Relaxed structures from a DFT study of interstitial Cr in GaP (F-43m)

They can include metastable forms and reference structures, such as a clean host or a free molecule. Learned potentials proposed many of the starting structures, and made any amorphous part.

A periodic cell (CrGa27P27, charge +4), relaxed in r2SCAN:
55
Lattice="-8.178 0 8.178 0 8.178 8.178 -8.178 8.178 0" pbc="T T T"
Ga -2.676 2.71 0.037
Ga -0.081 0.115 0.075
Ga -5.464 5.467 0.149
Ga -2.63 0.111 2.621
Ga -5.431 2.724 2.739
Ga -0.049 2.7 2.654
Ga -8.149 5.449 2.74
Ga -2.734 5.429 2.738
Ga -5.452 8.147 2.739
P -4.082 4.072 4.087
P -6.796 6.79 4.088
P -9.513 9.534 4.119
Ga -5.441 0.11 5.439
Ga -2.734 2.727 5.434
Ga -5.439 5.435 5.442
Ga -10.731 5.466 5.418
Ga -8.147 8.144 5.435
Ga -5.443 10.719 5.442
Ga -8.148 2.724 5.455
Ga -0.139 5.464 5.458
Ga -2.732 8.148 5.457
P -6.795 4.073 6.799
P -9.512 6.819 6.833
P -4.082 6.79 6.799
P -12.236 9.525 6.826
P -6.824 9.501 6.833
P -9.543 12.225 6.829
Ga -5.452 2.726 8.149
Ga -8.148 5.424 8.15
Ga -2.734 5.452 8.151
Ga -5.426 8.144 8.153
Ga -10.885 8.17 8.181
Ga -8.171 10.883 8.177
P -9.535 4.114 9.53
P -6.829 6.821 9.516
P -14.943 9.534 9.548
P -9.528 9.527 9.529
P -4.113 9.539 9.516
P -12.233 12.221 9.518
P -9.525 14.94 9.532
P -12.233 6.82 9.552
P -6.823 12.224 9.552
Ga -5.42 5.466 10.737
Ga -8.179 8.174 10.885
Ga -10.884 10.879 10.888
P -9.546 6.821 12.237
P -12.23 9.502 12.237
P -6.824 9.526 12.239
P -9.511 12.219 12.237
P -14.913 12.249 12.326
P -12.251 14.898 12.273
Cr -13.618 13.61 13.618
P -12.317 12.267 14.917
P -9.548 9.541 14.95
P -14.964 14.9 14.981

A periodic cell (CrGa27P27, charge +4, atomic moments summing to 1.9 μB), relaxed in r2SCAN:
55
Lattice="-8.178 0 8.178 0 8.178 8.178 -8.178 8.178 0" pbc="T T T"
Ga -0.084 0.09 0.089
Ga -2.662 2.694 0.064
Ga -5.449 5.453 0.175
Ga -2.644 0.087 2.636
Ga -5.438 2.734 2.745
Ga -0.072 2.684 2.656
Ga -2.745 5.438 2.751
Ga -8.154 5.452 2.754
Ga -5.46 8.156 2.758
P -4.093 4.078 4.103
P -6.811 6.8 4.105
P -9.533 9.532 4.121
Ga -2.739 2.734 5.444
Ga -10.754 5.474 5.442
Ga -8.158 8.167 5.446
Ga -5.454 0.129 5.451
Ga -8.164 2.734 5.464
Ga -5.45 5.447 5.455
Ga -0.152 5.476 5.46
Ga -2.743 8.17 5.463
Ga -5.454 10.79 5.45
P -6.806 4.077 6.808
P -9.518 6.831 6.845
P -4.089 6.802 6.807
P -12.246 9.538 6.839
P -6.83 9.529 6.835
P -9.555 12.241 6.833
Ga -5.465 2.732 8.164
Ga -8.157 5.438 8.155
Ga -2.745 5.456 8.157
Ga -10.892 8.184 8.196
Ga -5.438 8.164 8.151
Ga -8.184 10.902 8.187
P -9.539 4.127 9.544
P -6.842 6.84 9.509
P -9.542 9.545 9.542
P -4.117 9.538 9.53
P -12.245 12.236 9.519
P -9.535 14.937 9.545
P -12.237 6.834 9.576
P -14.958 9.531 9.56
P -6.834 12.232 9.57
Ga -5.457 5.457 10.732
Ga -8.191 8.188 10.887
Ga -10.898 10.901 10.9
P -9.562 6.835 12.242
P -6.835 9.539 12.247
P -12.251 9.527 12.254
P -9.524 12.238 12.254
P -14.982 12.262 12.263
P -12.256 14.947 12.258
Cr -13.632 13.638 13.626
P -9.546 9.537 14.97
P -12.275 12.264 15.006
P -14.989 14.944 15.017

A periodic cell (CrGa27P27, charge +4, atomic moments summing to 3.2 μB), relaxed in r2SCAN:
55
Lattice="-8.178 0 8.178 0 8.178 8.178 -8.178 8.178 0" pbc="T T T"
Ga -2.682 2.704 0.048
Ga -0.079 0.081 0.072
Ga -5.455 5.453 0.131
Ga -2.655 0.082 2.649
Ga -5.445 2.739 2.743
Ga -0.058 2.697 2.665
Ga -8.16 5.458 2.745
Ga -2.738 5.453 2.743
Ga -5.455 8.171 2.741
P -4.089 4.076 4.096
P -6.807 6.797 4.097
P -9.53 9.534 4.119
Ga -2.737 2.739 5.449
Ga -5.451 0.131 5.454
Ga -8.164 2.74 5.461
Ga -10.775 5.451 5.452
Ga -5.45 5.457 5.455
Ga -0.133 5.45 5.455
Ga -8.164 8.17 5.451
Ga -2.736 8.173 5.46
Ga -5.45 10.796 5.456
P -6.809 4.075 6.816
P -9.525 6.817 6.835
P -4.092 6.799 6.814
P -12.245 9.541 6.837
P -6.826 9.508 6.832
P -9.558 12.235 6.838
Ga -5.456 2.737 8.167
Ga -8.165 5.452 8.165
Ga -2.74 5.46 8.165
Ga -10.896 8.187 8.188
Ga -5.446 8.174 8.17
Ga -8.178 10.904 8.184
P -9.544 4.109 9.54
P -6.832 6.819 9.528
P -9.54 9.531 9.543
P -4.112 9.538 9.535
P -12.246 12.235 9.524
P -9.538 14.949 9.546
P -12.248 6.816 9.56
P -14.966 9.532 9.551
P -6.829 12.233 9.565
Ga -5.45 5.452 10.77
Ga -8.184 8.19 10.898
Ga -10.901 10.903 10.905
P -9.554 6.82 12.252
P -12.253 9.508 12.257
P -6.833 9.541 12.252
P -14.987 12.233 12.28
P -9.519 12.233 12.252
P -12.233 14.974 12.252
Cr -13.644 13.694 13.615
P -9.549 9.538 14.971
P -12.268 12.244 14.989
P -15.008 14.974 15.028

A periodic cell (CrGa27P27, charge +2, atomic moments summing to 3.2 μB), relaxed in r2SCAN:
55
Lattice="-8.178 0 8.178 0 8.178 8.178 -8.178 8.178 0" pbc="T T T"
Ga -2.696 2.702 0.035
Ga -0.057 0.088 0.06
Ga -5.462 5.456 0.104
Ga -2.671 0.089 2.673
Ga -5.447 2.734 2.735
Ga -0.032 2.704 2.696
Ga -2.735 5.441 2.736
Ga -8.171 5.455 2.738
Ga -5.457 8.163 2.742
P -4.092 4.082 4.095
P -6.813 6.802 4.096
P -9.528 9.542 4.115
Ga -2.734 2.734 5.449
Ga -10.805 5.456 5.447
Ga -5.455 0.12 5.453
Ga -8.173 2.734 5.46
Ga -5.455 5.444 5.455
Ga -0.103 5.459 5.463
Ga -8.168 8.163 5.452
Ga -2.739 8.164 5.459
Ga -5.453 10.796 5.456
P -6.816 4.081 6.818
P -9.529 6.821 6.833
P -4.093 6.802 6.815
P -12.252 9.545 6.834
P -6.83 9.517 6.834
P -9.557 12.245 6.831
Ga -5.459 2.733 8.173
Ga -8.173 5.443 8.173
Ga -2.736 5.455 8.172
Ga -10.9 8.175 8.188
Ga -5.449 8.164 8.169
Ga -8.181 10.898 8.182
P -9.542 4.095 9.544
P -6.832 6.823 9.529
P -9.543 9.539 9.542
P -4.111 9.542 9.532
P -12.255 12.245 9.53
P -9.542 14.974 9.545
P -12.254 6.819 9.56
P -14.971 9.541 9.558
P -6.83 12.245 9.559
Ga -5.444 5.461 10.803
Ga -8.189 8.177 10.899
Ga -10.903 10.896 10.904
P -12.227 15.003 12.232
P -9.558 6.821 12.255
P -12.254 9.518 12.256
P -6.835 9.547 12.251
P -14.997 12.228 12.267
P -9.528 12.245 12.256
Cr -13.632 13.697 13.63
P -9.554 9.541 14.975
P -12.262 12.229 15.002
P -15.032 15.002 15.037

A periodic cell (CrGa27P27), relaxed in r2SCAN:
55
Lattice="-8.178 0 8.178 0 8.178 8.178 -8.178 8.178 0" pbc="T T T"
Ga -2.726 5.453 2.727
Ga -10.9 8.173 2.726
P -4.088 4.085 4.091
P -6.816 6.808 4.087
P -9.539 9.539 4.095
Ga -8.181 8.168 5.435
Ga -10.859 5.512 5.503
Ga -5.453 5.453 5.453
Ga -5.513 10.844 5.516
Ga -10.902 10.904 5.455
Ga -8.165 13.629 5.466
P -6.812 4.082 6.814
P -9.521 6.818 6.838
P -4.084 6.806 6.817
P -12.263 9.538 6.818
P -6.831 9.504 6.839
P -9.536 12.26 6.82
Ga -8.18 0.009 8.178
Ga -8.177 5.421 8.183
Ga -10.924 8.168 8.178
Ga -5.428 8.167 8.184
Ga -13.623 10.903 8.191
Ga -8.177 10.91 8.181
Ga -10.891 13.629 8.19
Ga -5.465 13.632 8.169
P -9.542 4.081 9.549
P -12.272 6.808 9.543
P -6.83 6.819 9.528
P -14.994 9.542 9.541
P -9.52 9.504 9.527
P -4.09 9.54 9.544
P -6.818 12.263 9.541
P -9.536 15.002 9.537
P -12.252 12.27 9.552
Ga -10.845 10.844 10.842
Ga -5.495 5.511 10.861
Ga -13.635 8.186 10.902
Ga -8.174 8.166 10.929
Ga -16.34 10.904 10.916
Ga -5.455 10.905 10.904
Ga -8.191 13.632 10.894
P -9.54 6.807 12.275
P -12.27 9.545 12.266
P -6.817 9.541 12.267
P -14.977 12.272 12.285
Cr -12.271 12.294 12.267
P -9.558 12.275 12.252
P -12.266 14.994 12.271
Ga -10.903 8.186 13.633
Ga -8.195 10.908 13.622
Ga -13.634 16.352 13.635
P -9.542 9.543 14.994
P -12.283 12.273 14.987
P -14.998 15.003 15
Ga -10.91 10.905 16.346

A periodic cell (CrGa27P27, atomic moments summing to 1.8 μB), relaxed in r2SCAN:
55
Lattice="-8.178 0 8.178 0 8.178 8.178 -8.178 8.178 0" pbc="T T T"
Ga -2.712 0.069 2.711
Ga -2.722 5.451 2.727
P -4.088 4.085 4.091
P -6.82 6.801 4.08
P -9.521 9.561 4.101
Ga -10.926 5.528 5.431
Ga -8.205 8.135 5.427
Ga -5.465 0.067 5.47
Ga -5.457 5.451 5.453
Ga -10.893 10.917 5.461
Ga -5.589 10.791 5.599
P -6.814 4.081 6.816
P -9.553 6.778 6.814
P -4.08 6.802 6.813
P -12.254 9.564 6.834
P -9.526 12.268 6.829
P -6.871 9.436 6.877
Ga -8.178 0.028 8.177
Ga -8.177 5.424 8.184
Ga -10.937 8.139 8.161
Ga -5.42 8.136 8.203
Ga -13.619 10.919 8.203
Ga -8.181 10.897 8.183
Ga -10.878 13.643 8.195
P -9.54 4.078 9.546
P -12.277 6.802 9.548
P -9.493 9.443 9.496
P -14.985 9.55 9.547
P -4.099 9.566 9.525
P -6.829 12.27 9.531
P -9.543 15.035 9.54
P -6.803 6.781 9.556
P -12.214 12.253 9.558
Ga -10.774 10.806 10.77
Ga -5.421 5.521 10.922
Ga -8.157 8.139 10.939
Ga -13.619 8.2 10.923
Ga -16.324 10.917 10.918
Ga -5.463 10.918 10.897
Ga -8.206 13.641 10.876
P -9.566 12.252 12.218
P -9.535 6.796 12.284
P -12.273 9.617 12.274
P -6.833 9.562 12.262
Cr -12.271 12.129 12.272
P -14.955 12.242 12.32
P -12.268 15.123 12.266
Ga -10.918 8.198 13.614
Ga -8.206 10.92 13.621
Ga -16.322 13.632 13.659
P -9.547 9.55 14.987
P -12.324 12.25 14.969
P -14.989 15.033 14.996
Ga -10.914 10.921 16.329
Ga -13.654 13.641 16.339

A periodic cell (CrGa27P27, atomic moments summing to 3.4 μB), relaxed in r2SCAN:
55
Lattice="-8.178 0 8.178 0 8.178 8.178 -8.178 8.178 0" pbc="T T T"
Ga -2.719 0.011 2.722
Ga -5.453 2.726 2.725
Ga -0.009 2.729 2.732
Ga -2.727 5.456 2.73
P -4.087 4.085 4.092
P -6.81 6.817 4.091
P -9.542 9.54 4.095
Ga -8.189 8.162 5.429
Ga -5.457 0.01 5.459
Ga -10.844 5.537 5.51
Ga -5.448 5.457 5.453
Ga -0.016 5.465 5.477
Ga -10.9 10.906 5.459
Ga -5.62 10.834 5.551
P -6.811 4.087 6.81
P -4.077 6.816 6.808
P -12.264 9.541 6.817
P -9.538 12.261 6.825
P -9.505 6.819 6.853
P -6.858 9.472 6.867
Ga -5.446 2.732 8.178
Ga -8.163 5.417 8.197
Ga -16.345 8.192 8.19
Ga -10.93 8.161 8.169
Ga -5.418 8.153 8.192
Ga -8.177 10.912 8.179
Ga -10.884 13.64 8.172
Ga -5.463 13.635 8.175
P -9.552 4.084 9.545
P -12.269 6.816 9.548
P -6.815 6.809 9.542
P -9.487 9.47 9.497
P -4.089 9.546 9.538
P -12.231 12.277 9.501
P -6.816 12.261 9.541
P -9.536 15.006 9.54
P -14.987 9.56 9.55
Ga -10.795 10.828 10.75
Ga -5.489 5.489 10.883
Ga -13.617 8.208 10.92
Ga -8.164 8.152 10.938
Ga -8.179 13.635 10.897
P -9.55 6.816 12.277
P -6.817 9.545 12.268
P -12.247 9.598 12.277
Cr -12.289 12.148 12.261
P -15.057 12.282 12.3
P -9.562 12.263 12.257
P -12.254 15.026 12.278
Ga -10.905 8.2 13.627
Ga -8.187 10.909 13.626
P -9.535 9.544 15
P -12.28 12.265 14.969
P -14.997 15.007 14.998
Ga -10.912 10.91 16.343

A periodic cell (CrGa27P27, charge -2, atomic moments summing to 2.3 μB), relaxed in r2SCAN:
55
Lattice="-8.178 0 8.178 0 8.178 8.178 -8.178 8.178 0" pbc="T T T"
P -4.075 4.075 4.085
P -6.815 6.8 4.075
P -9.525 9.54 4.078
Ga -5.443 5.448 5.443
Ga -8.183 8.163 5.445
Ga -5.444 10.799 5.435
Ga -13.607 8.181 5.46
Ga -10.884 10.889 5.455
Ga -8.147 13.599 5.487
P -6.802 4.077 6.809
P -9.541 6.794 6.797
P -4.072 6.796 6.814
P -12.252 9.529 6.814
P -6.816 9.506 6.816
P -9.517 12.257 6.814
Ga -8.173 5.445 8.175
Ga -10.891 8.164 8.165
Ga -5.441 8.163 8.181
Ga -0.02 8.195 8.179
Ga -13.615 10.888 8.181
Ga -8.163 10.886 8.171
Ga -10.882 13.609 8.172
Ga -5.469 13.619 8.193
P -9.539 4.076 9.529
P -12.254 6.804 9.526
P -6.789 6.789 9.544
P -14.985 9.536 9.545
P -9.515 9.508 9.538
P -4.081 9.558 9.512
P -12.237 12.25 9.534
P -6.814 12.26 9.534
P -9.533 14.976 9.531
Ga -8.165 2.739 10.901
Ga -10.888 5.448 10.897
Ga -13.617 8.158 10.886
Ga -8.148 8.151 10.911
Ga -2.709 8.193 10.867
Ga -10.884 10.879 10.893
Ga -5.448 10.893 10.893
Ga -13.577 13.59 10.887
Ga -8.178 13.615 10.889
P -12.241 9.504 12.245
P -9.533 12.255 12.25
P -12.216 15.048 12.218
P -9.505 6.785 12.273
P -6.797 9.524 12.267
P -14.959 12.2 12.253
Ga -10.88 8.151 13.616
Ga -8.172 10.891 13.616
Cr -13.632 13.597 13.614
Ga -10.886 13.612 13.583
P -9.552 9.549 14.974
P -12.303 12.241 14.951
P -15.008 15.058 15.044
Ga -10.918 10.938 16.314

A periodic cell (CrGa27P27, charge -1, atomic moments summing to 2.7 μB), relaxed in r2SCAN:
55
Lattice="-8.178 0 8.178 0 8.178 8.178 -8.178 8.178 0" pbc="T T T"
Ga -2.688 0.054 2.688
P -4.08 4.074 4.083
P -6.808 6.804 4.078
P -9.509 9.558 4.087
Ga -5.444 5.443 5.444
Ga -8.172 8.167 5.443
Ga -5.441 10.791 5.443
Ga -10.897 10.89 5.453
Ga -8.203 13.616 5.488
P -6.802 4.072 6.807
P -9.529 6.795 6.797
P -4.075 6.801 6.813
P -12.262 9.506 6.793
P -6.814 9.508 6.821
P -9.537 12.247 6.825
Ga -8.201 0.051 8.199
Ga -8.169 5.443 8.172
Ga -10.898 8.151 8.158
Ga -5.439 8.164 8.179
Ga -13.607 10.883 8.162
Ga -8.17 10.884 8.174
Ga -10.886 13.619 8.181
Ga -5.487 13.619 8.199
P -9.535 4.08 9.532
P -12.263 6.793 9.523
P -6.793 6.79 9.537
P -9.524 9.506 9.533
P -4.087 9.559 9.516
P -12.237 12.239 9.526
P -6.819 12.248 9.539
P -9.53 14.997 9.537
P -14.973 9.551 9.551
Ga -10.896 5.446 10.895
Ga -8.153 8.148 10.905
Ga -13.617 8.159 10.888
Ga -16.328 10.927 10.905
Ga -10.885 10.877 10.892
Ga -5.455 10.889 10.902
Ga -13.564 13.618 10.86
Ga -8.174 13.619 10.889
P -12.243 9.505 12.247
P -9.519 12.242 12.242
P -12.164 15.013 12.171
P -9.524 6.792 12.265
P -6.788 9.502 12.274
P -14.952 12.239 12.287
Ga -10.887 8.159 13.622
Ga -8.159 10.883 13.612
Cr -13.619 13.627 13.621
Ga -10.849 13.621 13.575
Ga -13.616 16.277 13.629
P -12.284 12.252 14.94
P -9.551 9.555 14.976
P -15.077 15.013 15.072
Ga -10.918 10.928 16.325

A periodic cell (CrGa27P27, charge +1, atomic moments summing to 3.8 μB), relaxed in r2SCAN:
55
Lattice="-8.178 0 8.178 0 8.178 8.178 -8.178 8.178 0" pbc="T T T"
Ga -0.038 0.038 0.045
Ga -2.686 2.681 0.043
Ga -5.453 5.45 0.069
Ga -2.683 0.038 2.689
Ga -5.451 2.731 2.733
Ga -0.037 2.687 2.694
Ga -2.735 5.449 2.735
Ga -8.172 5.45 2.739
Ga -5.455 8.169 2.739
P -4.092 4.087 4.093
P -6.813 6.807 4.098
P -9.539 9.537 4.112
Ga -5.454 0.076 5.452
Ga -8.175 2.732 5.456
Ga -2.734 2.733 5.452
Ga -5.454 5.447 5.457
Ga -10.844 5.452 5.456
Ga -0.068 5.454 5.455
Ga -8.171 8.169 5.455
Ga -2.737 8.169 5.456
Ga -5.454 10.846 5.455
P -6.816 4.087 6.818
P -9.536 6.824 6.83
P -4.092 6.806 6.816
P -6.824 9.532 6.827
P -12.258 9.55 6.829
P -9.549 12.256 6.825
Ga -5.457 2.732 8.175
Ga -8.176 5.449 8.174
Ga -2.734 5.45 8.173
Ga -10.904 8.183 8.183
Ga -5.451 8.17 8.171
Ga -8.181 10.903 8.18
P -9.542 4.099 9.546
P -6.829 6.826 9.534
P -14.976 9.537 9.548
P -9.546 9.546 9.541
P -4.106 9.534 9.544
P -12.26 12.255 9.535
P -9.54 14.967 9.544
P -12.257 6.824 9.554
P -6.824 12.255 9.552
Ga -5.453 5.454 10.836
Ga -8.187 8.184 10.899
Ga -10.906 10.903 10.905
P -15.023 12.238 12.239
P -12.238 15.03 12.232
P -9.55 6.826 12.258
P -12.259 9.532 12.262
P -6.831 9.548 12.256
P -9.537 12.256 12.263
Cr -13.627 13.649 13.634
P -9.541 9.533 14.979
P -12.236 12.231 15.031
P -15.027 15.028 15.028

A periodic cell (CrGa27P27, charge +3, atomic moments summing to 2.6 μB), relaxed in r2SCAN:
55
Lattice="-8.178 0 8.178 0 8.178 8.178 -8.178 8.178 0" pbc="T T T"
Ga -2.671 2.686 0.035
Ga -0.072 0.073 0.061
Ga -5.438 5.44 0.123
Ga -2.642 0.078 2.637
Ga -5.434 2.725 2.731
Ga -0.042 2.677 2.651
Ga -8.148 5.437 2.739
Ga -2.727 5.434 2.732
Ga -5.439 8.148 2.738
P -4.078 4.071 4.084
P -6.794 6.788 4.084
P -9.513 9.524 4.113
Ga -5.44 0.13 5.443
Ga -2.726 2.725 5.437
Ga -10.762 5.438 5.45
Ga -5.438 5.434 5.442
Ga -0.124 5.436 5.436
Ga -8.143 8.143 5.442
Ga -2.734 8.151 5.446
Ga -5.436 10.772 5.445
Ga -8.157 2.726 5.453
P -6.797 4.072 6.801
P -9.511 6.815 6.829
P -4.08 6.789 6.801
P -12.236 9.538 6.828
P -6.816 9.507 6.823
P -9.547 12.232 6.825
Ga -5.451 2.725 8.158
Ga -8.152 5.429 8.154
Ga -2.733 5.442 8.154
Ga -5.434 8.148 8.15
Ga -10.884 8.17 8.18
Ga -8.168 10.886 8.173
P -9.533 4.1 9.53
P -6.827 6.819 9.514
P -14.949 9.516 9.54
P -9.529 9.53 9.533
P -4.105 9.528 9.521
P -12.243 12.232 9.517
P -9.527 14.938 9.537
P -12.234 6.814 9.55
P -6.817 12.229 9.55
Ga -5.449 5.443 10.758
Ga -8.176 8.174 10.889
Ga -10.889 10.889 10.891
P -9.545 6.818 12.24
P -12.236 9.509 12.241
P -6.823 9.539 12.242
P -9.512 12.229 12.245
P -12.223 14.965 12.243
P -14.971 12.223 12.273
Cr -13.633 13.697 13.605
P -9.542 9.526 14.954
P -12.261 12.237 14.974
P -14.996 14.964 15.015

A periodic cell (CrGa27P27, atomic moments summing to 3.3 μB), relaxed in r2SCAN:
55
Lattice="-8.178 0 8.178 0 8.178 8.178 -8.178 8.178 0" pbc="T T T"
Ga -5.414 2.74 2.731
Ga -2.684 5.395 2.725
Ga -8.15 5.471 2.732
Ga -10.872 8.201 2.726
P -4.06 4.098 4.096
P -6.785 6.829 4.098
P -9.507 9.563 4.091
Ga -8.154 2.735 5.443
Ga -10.863 5.471 5.444
Ga -5.423 5.464 5.452
Ga -13.583 8.204 5.459
Ga -8.143 8.204 5.452
Ga -2.723 8.193 5.534
Ga -10.866 10.929 5.456
P -6.79 4.098 6.809
P -9.496 6.828 6.808
P -4.069 6.817 6.824
P -12.223 9.566 6.821
P -6.783 9.557 6.823
P -9.508 12.298 6.812
Ga -10.871 2.736 8.182
Ga -13.608 5.464 8.161
Ga -8.144 5.467 8.173
Ga -16.318 8.201 8.19
Ga -10.849 8.21 8.155
Ga -5.418 8.193 8.176
Ga -13.597 10.927 8.175
Ga -8.106 10.972 8.153
Ga -10.872 13.649 8.181
P -9.494 4.09 9.529
P -12.233 6.803 9.538
P -6.763 6.813 9.525
P -14.953 9.566 9.547
P -9.411 9.584 9.509
P -4.059 9.556 9.541
P -12.239 12.288 9.534
P -9.508 15.01 9.544
P -6.766 12.296 9.557
Ga -13.615 8.211 10.921
Cr -10.818 8.226 10.949
Ga -8.046 8.182 10.88
Ga -16.317 10.925 10.909
Ga -10.9 10.926 10.881
Ga -13.588 13.649 10.905
P -9.495 6.82 12.266
P -6.769 9.559 12.276
P -14.961 12.297 12.265
P -9.515 12.269 12.255
P -12.229 15.012 12.269
P -12.276 9.596 12.356
Ga -16.311 13.655 13.639
Ga -13.63 10.97 13.675
P -9.501 9.558 15.004
P -12.217 12.295 15.004
P -14.954 15.024 14.998

A periodic cell (CrGa27P27, atomic moments summing to 3.2 μB), relaxed in r2SCAN:
55
Lattice="-8.178 0 8.178 0 8.178 8.178 -8.178 8.178 0" pbc="T T T"
Ga -2.74 2.703 0.067
Ga -5.47 8.158 2.736
Ga -0.025 2.748 2.762
Ga -2.828 5.485 2.777
P -4.141 4.061 4.11
P -6.851 6.797 4.08
P -9.558 9.53 4.09
Ga -0.022 5.427 5.439
Ga -5.484 5.458 5.449
Ga -2.788 8.135 5.433
Ga -2.748 2.713 5.451
Ga -8.19 8.173 5.453
Ga -5.454 10.895 5.464
P -6.856 4.067 6.781
P -9.552 6.805 6.814
P -4.122 6.79 6.831
P -12.28 9.511 6.804
P -6.824 9.527 6.819
P -9.559 12.244 6.813
Ga -8.181 16.259 8.127
Cr -8.39 2.668 8.164
Ga -2.746 5.429 8.173
Ga -8.197 5.498 8.222
Ga -10.919 8.164 8.181
Ga -5.46 8.176 8.188
Ga -13.622 10.887 8.162
Ga -8.191 10.889 8.178
Ga -5.456 13.593 8.163
P -12.311 6.814 9.527
P -15.018 9.505 9.534
P -9.553 9.52 9.54
P -12.285 12.248 9.539
P -6.822 12.247 9.536
P -9.557 14.972 9.525
P -9.578 4.209 9.642
P -6.805 6.809 9.554
P -4.098 9.531 9.551
Ga -8.208 8.144 10.902
Ga -2.729 8.168 10.893
Ga -10.924 10.882 10.895
Ga -5.462 10.877 10.888
Ga -13.631 13.619 10.909
Ga -8.199 13.61 10.882
P -6.797 9.488 12.223
P -9.558 12.251 12.245
P -9.572 6.795 12.277
P -12.295 9.527 12.26
P -14.986 12.255 12.275
P -12.248 14.963 12.268
Ga -8.172 10.832 13.495
Ga -10.902 13.596 13.645
Ga -13.628 16.325 13.61
P -9.496 9.443 14.85
P -12.249 12.227 15.014
P -14.977 14.942 14.962

A periodic cell (CrGa27P27), relaxed in r2SCAN:
55
Lattice="-8.178 0 8.178 0 8.178 8.178 -8.178 8.178 0" pbc="T T T"
Ga -2.749 2.708 0.073
Ga -5.498 8.204 2.714
Ga -0.086 2.714 2.756
P -4.102 4.088 4.081
P -6.848 6.812 4.068
P -9.59 9.506 4.085
Ga -2.754 2.713 5.434
Ga -0.028 5.424 5.441
Ga -5.467 5.482 5.427
Ga -8.2 8.169 5.443
Ga -2.762 8.207 5.458
Ga -5.472 10.892 5.453
P -6.83 4.111 6.806
P -9.568 6.806 6.805
P -4.103 6.811 6.818
P -12.283 9.51 6.785
P -6.832 9.519 6.813
P -9.571 12.242 6.808
Ga -5.439 2.704 8.116
Cr -8.205 2.589 8.158
Ga -2.762 5.423 8.17
Ga -8.198 5.497 8.182
Ga -10.923 8.175 8.174
Ga -5.467 8.166 8.18
Ga -8.193 10.891 8.17
Ga -5.448 13.593 8.179
Ga -8.193 16.217 8.155
P -12.309 6.831 9.531
P -15.054 9.526 9.497
P -9.552 9.527 9.539
P -12.298 12.233 9.529
P -6.826 12.242 9.542
P -9.571 14.947 9.541
P -9.58 4.13 9.569
P -6.824 6.802 9.551
P -4.103 9.511 9.558
Ga -5.48 5.415 10.894
Ga -10.941 5.517 10.923
Ga -8.191 8.171 10.907
Ga -10.919 10.891 10.899
Ga -5.451 10.894 10.902
Ga -8.198 13.599 10.904
Ga -10.935 16.31 10.904
P -9.553 6.834 12.294
P -12.296 9.536 12.256
P -6.79 9.506 12.252
P -15.023 12.239 12.257
P -9.544 12.231 12.273
P -12.278 14.929 12.267
Ga -8.126 10.866 13.581
Ga -10.907 13.586 13.641
Ga -13.634 16.308 13.615
P -9.507 9.498 14.993
P -12.263 12.225 15.005
P -14.986 14.933 14.974

A periodic cell (CrGa27P27, atomic moments summing to 1.7 μB), relaxed in r2SCAN:
55
Lattice="-8.178 0 8.178 0 8.178 8.178 -8.178 8.178 0" pbc="T T T"
Ga -0.038 2.761 2.744
Ga -5.508 8.192 2.715
Ga -2.845 5.521 2.795
P -4.145 4.068 4.113
P -6.859 6.806 4.079
P -9.551 9.537 4.068
Ga -2.737 2.712 5.434
Ga -0.022 5.415 5.429
Ga -8.201 8.177 5.449
Ga -5.497 5.472 5.458
Ga -2.771 8.173 5.455
Ga -5.461 10.889 5.455
P -6.84 4.042 6.827
P -9.559 6.803 6.814
P -4.112 6.798 6.829
P -12.266 9.509 6.785
P -6.828 9.522 6.817
P -9.563 12.244 6.809
Ga -8.154 16.197 8.125
Cr -8.343 2.671 8.19
Ga -10.896 2.763 8.218
Ga -2.745 5.428 8.173
Ga -8.227 5.485 8.223
Ga -10.927 8.162 8.179
Ga -5.454 8.18 8.187
Ga -13.583 10.86 8.159
Ga -8.198 10.885 8.173
Ga -5.452 13.583 8.169
P -12.327 6.824 9.528
P -6.815 6.808 9.547
P -15.043 9.511 9.465
P -9.56 9.518 9.538
P -4.072 9.542 9.535
P -12.276 12.235 9.535
P -6.833 12.243 9.537
P -9.553 14.961 9.528
P -9.605 4.197 9.659
Ga -8.209 8.151 10.902
Ga -2.728 8.163 10.89
Ga -10.925 10.875 10.906
Ga -5.459 10.882 10.883
Ga -13.635 13.608 10.893
Ga -8.204 13.602 10.898
P -6.8 9.496 12.23
P -9.568 6.812 12.292
P -12.299 9.52 12.262
P -9.553 12.232 12.265
P -14.986 12.251 12.262
P -12.261 14.962 12.254
Ga -8.165 10.847 13.547
Ga -10.908 13.602 13.633
Ga -13.63 16.32 13.608
P -9.468 9.423 14.944
P -14.961 14.909 14.946
P -12.263 12.238 14.992
